Trigonal SeAsPO6F2 from first principles

SeAsPO6F2 was built from TeP2O6F2 (P-3) by replacing Te by Se, then replacing 50% of the P by As in an ordered pattern.

Structure relaxed by HSE06+D3 in the program VASP. Relaxed separately: r2SCAN+D3(BJ) (our DFT code) and the machine-learned potential SevenNet-l3i5+D3(BJ).

Computing times, on virtual CPUs of a shared Intel Xeon server
Method | k-points | One run
HSE06+D3 (VASP) | 3×3×2 | not given
r2SCAN+D3(BJ) (our DFT code) | 6×6×4 | 92 s on 1 CPU
LAK (VASP) | 6×6×4 | not given
RS-DDH (VASP) | 3×3×2 | not given
SevenNet-l3i5+D3(BJ) | n/a | 1 s on 1 CPU
One run is the wall time to compute the 11-atom cell from scratch, at fixed geometry with those k-points, plus any analysis of its bands, orbitals and charges, which differs between methods. One run of RS-DDH (VASP) leaves out the run for its permittivity. Semilocal runs correct the energies, forces and stresses of HSE06+D3 (VASP) for a coarse k-mesh, and a single run's time leaves them out.

The formation energy's elemental references include orthorhombic P. HSE06+D3 (VASP): In tests on layered crystals, this functional mostly had a layer's own lattice within 1%, but put the layers 2 to 3% too far apart. The HSE06+D3 k-mesh is coarse, which can put its gap about 0.1 eV off.

Property | Method and value
Band gap (eV) | HSE06+D3 gives 4.15, r2SCAN+D3(BJ) gives 3.32
Formation energy (eV/atom) | r2SCAN+D3(BJ) gives −1.537, SevenNet-l3i5+D3(BJ) gives −1.419
Volume per atom (Å³) | HSE06+D3 gives 13.81, r2SCAN+D3(BJ) gives 13.44, SevenNet-l3i5+D3(BJ) gives 13.96
Harmonic-mean electron mass (m_e) | r2SCAN+D3(BJ) gives 1.351

In HSE06+D3 the valence edge is mainly O p; the conduction edge is mainly Se p and O p. The hybrid RS-DDH in the program VASP disagrees on the band gap, giving 5.26 eV.

At 0 K, HSE06+D3 finds it unstable, with imaginary vibration at the zone centre (down to 76i cm⁻¹), though rVV10 in our DFT code finds no imaginary vibration at the zone centre.

The crystal is trigonal (P3). Its primitive cell in extended XYZ format, in Å:
11
Lattice="-2.5229 4.3698 0 -2.5229 -4.3698 0 0 0 6.8906" pbc="T T T"
O -0.909 -1.252 1.154
O -3.98 1.329 5.715
O -3.507 -0.161 1.154
O -1.684 0.259 5.715
O -3.153 -2.957 1.154
O -1.905 2.782 5.715
F -2.523 -1.457 3.249
F -2.523 1.457 3.772
As -2.523 -1.457 1.558
P -2.523 1.457 5.316
Se 0 0 6.842